Computed properties of NiTaSe2Te2 (P-6m2)

This crystal was built from CrTaSe2Te2 (P-6m2; itself made from MoSe2 by substitution) by replacing Cr by Ni.

We optimised the atoms and lattice with plane-wave rVV10 in the DFT code, keeping the symmetry.

Computing times, on virtual CPUs of a shared Intel Xeon (Granite Rapids) server
Method | k-points | One run
rVV10 | 12×12×3 | 72 s on 1 CPU
r2SCAN | 12×12×3 | 44 s on 1 CPU
One run is the wall time to compute the 6-atom cell from scratch, at fixed geometry with those k-points, plus any analysis of its bands, orbitals and charges, which differs between methods.

The density of states is a broadened average over interpolated bands, and can be 20% or more from the value at the Fermi level itself. The properties listed below are for a state with no moment on Ni. The geometry comes from the rVV10 functional, which tends to make lattice constants too large, by up to about 3%.

The crystal is hexagonal (P-6m2). Its primitive cell in extended XYZ format, in Å:
6
Lattice="3.5984 0 0 -1.7992 3.1163 0 0 0 12.5643" pbc="T T T"
Ni 0 2.078 0
Se 0 2.078 7.937
Se 0 2.078 4.627
Te 1.799 1.039 1.547
Te 1.799 1.039 11.018
Ta 1.799 1.039 6.282

Formation energy (eV/atom): rVV10 gives −0.385
Volume per atom (Å³): rVV10 gives 23.48
Density of states at E_F (states/eV per atom): rVV10 gives 0.58

It has no band gap in rVV10, and the states at the Fermi level are mainly Ta d and Te p.